Tetragonal HfAlC2 from first principles

HfAlC2 was modelled from HfTiC2 (P4/mmm; itself made from HfC by substitution) by replacing Ti by Al.

How was it computed?
We optimised the atoms and lattice with plane-wave PBE in VASP, keeping the symmetry. For comparison we relaxed it with the machine-learned potential PET-OMAD-S and r2SCAN (VASP).

Computing times, on virtual CPUs of a shared server
Method | k-points | One run
PBE (VASP) | 11×11×8 | 46 s on 1 CPU
r2SCAN (VASP) | 11×11×8 | 2.2 min on 1 CPU
PET-OMAD-S | n/a | under 1 s on 1 CPU
One run is the wall time to compute the 4-atom cell from scratch, at fixed geometry with those k-points, plus any analysis of its bands, orbitals and charges, which differs between methods.

The density of states is a broadened average over interpolated bands, and can be 20% or more from the value at the Fermi level itself. The formation energy's elemental references include diamond-cubic C.

What does the calculation predict?
Property | Method and value
Formation energy (eV/atom) | PBE gives −0.095, PET-OMAD-S gives −0.107, r2SCAN gives −0.207
Volume per atom (Å³) | PBE gives 11.54, PET-OMAD-S gives 11.25, r2SCAN gives 11.39
Bulk modulus (GPa) | PBE gives 199, PET-OMAD-S gives 212
Density of states at E_F (states/eV per atom) | PBE gives 0.61, r2SCAN gives 0.58
Shear modulus (GPa) | PBE gives 107, PET-OMAD-S gives 109
Debye temperature from elasticity (K) | PBE gives 528, PET-OMAD-S gives 532

It has no band gap in PBE, and the states at the Fermi level are mainly C p.

What is known of its stability?
At 0 K, PET-OMAD-S finds no imaginary vibration in a supercell of 32 atoms.

Where are the atoms?
data_HfAlC2
_symmetry_space_group_name_H-M 'P4/mmm'
_symmetry_Int_Tables_number 123
_cell_length_a 3.209
_cell_length_b 3.209
_cell_length_c 4.48
_cell_angle_alpha 90
_cell_angle_beta 90
_cell_angle_gamma 90
loop_
_atom_site_label
_atom_site_fract_x
_atom_site_fract_y
_atom_site_fract_z
C1 0 0 0.5
C2 0.5 0.5 0
Al1 0 0 0
Hf1 0.5 0.5 0.5